Relaxed structures: NbSe2

In NbSe2, one Nb atom in 8 was replaced by V, Sb or Ta. All runs used one cell of 24 atoms, in which the atoms and the lattice relaxed.

NbSe2 (P63/mmc), relaxed in rVV10:
{"group": "P6_3/mmc", "cell": {"a": 3.508, "c": 12.968}, "sites": [["Nb", "2d", "1/3", "2/3", 0.75], ["Se", "4f", "1/3", "2/3", 0.1195]]}

V substituting for Nb in NbSe2 (P63/mmc), 1 in 8, spin-polarized, relaxed in rVV10:
{"group": "P-6m2", "cell": {"a": 7.0, "c": 12.973}, "sites": [["Nb", "1f", "2/3", "1/3", 0.5], ["Nb", "3j", 0.0005, 0.5002, 0], ["Nb", "3k", 0.1667, 0.3335, 0.5], ["Se", "2g", 0, 0, 0.3692], ["Se", "2i", "2/3", "1/3", 0.1309], ["Se", "6n", 0.0001, 0.5001, 0.3691], ["Se", "6n", 0.163, 0.326, 0.128], ["V", "1a", 0, 0, 0]]}

V substituting for Nb in NbSe2 (P63/mmc), 1 in 8, spin-polarized, relaxed in r2SCAN+D3(BJ):
{"group": "P-6m2", "cell": {"a": 6.904, "c": 12.932}, "sites": [["Nb", "1f", "2/3", "1/3", 0.5], ["Nb", "3j", 0.0019, 0.501, 0], ["Nb", "3k", 0.1666, 0.3332, 0.5], ["Se", "2g", 0, 0, 0.3706], ["Se", "2i", "2/3", "1/3", 0.1286], ["Se", "6n", 0.0001, 0.5, 0.3706], ["Se", "6n", 0.1639, 0.3279, 0.1266], ["V", "1a", 0, 0, 0]]}

V substituting for Nb in NbSe2 (P63/mmc), 1 in 8, spin-polarized, relaxed in HSE06+D3(BJ) (doubtful):
{"group": "P-6m2", "cell": {"a": 6.776, "c": 12.452}, "sites": [["Nb", "1f", "2/3", "1/3", 0.5], ["Nb", "3j", 0.0014, 0.5007, 0], ["Nb", "3k", 0.1666, 0.3331, 0.5], ["Se", "2g", 0, 0, 0.3659], ["Se", "2i", "2/3", "1/3", 0.134], ["Se", "6n", 0.0001, 0.5001, 0.3659], ["Se", "6n", 0.1638, 0.3276, 0.1314], ["V", "1a", 0, 0, 0]]}

Sb substituting for Nb in NbSe2 (P63/mmc), 1 in 8, relaxed in rVV10:
{"group": "P-6m2", "cell": {"a": 7.137, "c": 12.91}, "sites": [["Nb", "1f", "2/3", "1/3", 0.5], ["Nb", "3j", 0.0146, 0.5073, 0], ["Nb", "3k", 0.1681, 0.3362, 0.5], ["Sb", "1a", 0, 0, 0], ["Se", "2g", 0, 0, 0.3712], ["Se", "2i", "2/3", "1/3", 0.1256], ["Se", "6n", 0.1778, 0.3556, 0.1361], ["Se", "6n", 0.5005, 0.001, 0.3702]]}

Sb substituting for Nb in NbSe2 (P63/mmc), 1 in 8, relaxed in r2SCAN+D3(BJ):
{"group": "P-6m2", "cell": {"a": 7.032, "c": 12.879}, "sites": [["Nb", "1f", "2/3", "1/3", 0.5], ["Nb", "3j", 0.0143, 0.5071, 0], ["Nb", "3k", 0.1735, 0.347, 0.5], ["Sb", "1a", 0, 0, 0], ["Se", "2g", 0, 0, 0.3765], ["Se", "2i", "2/3", "1/3", 0.1242], ["Se", "6n", 0.1768, 0.3536, 0.1335], ["Se", "6n", 0.5015, 0.0029, 0.3711]]}

Ta substituting for Nb in NbSe2 (P63/mmc), 1 in 8, relaxed in rVV10:
{"group": "P-6m2", "cell": {"a": 7.014, "c": 12.969}, "sites": [["Nb", "1f", "2/3", "1/3", 0.5], ["Nb", "3j", 0.5052, 0.0103, 0], ["Nb", "3k", 0.1668, 0.3336, 0.5], ["Se", "2g", 0, 0, 0.3695], ["Se", "2i", "2/3", "1/3", 0.1342], ["Se", "6n", 0.0001, 0.5, 0.3695], ["Se", "6n", 0.1668, 0.3336, 0.129], ["Ta", "1a", 0, 0, 0]]}

Ta substituting for Nb in NbSe2 (P63/mmc), 1 in 8, relaxed in HSE06+D3(BJ):
{"group": "P-6m2", "cell": {"a": 6.798, "c": 12.343}, "sites": [["Nb", "1f", "2/3", "1/3", 0.5], ["Nb", "3j", 0.5075, 0.015, 0], ["Nb", "3k", 0.1741, 0.3482, 0.5], ["Se", "2g", 0, 0, 0.3712], ["Se", "2i", "2/3", "1/3", 0.1394], ["Se", "6n", 0.1676, 0.3351, 0.132], ["Se", "6n", 0.5015, 0.003, 0.3642], ["Ta", "1a", 0, 0, 0]]}
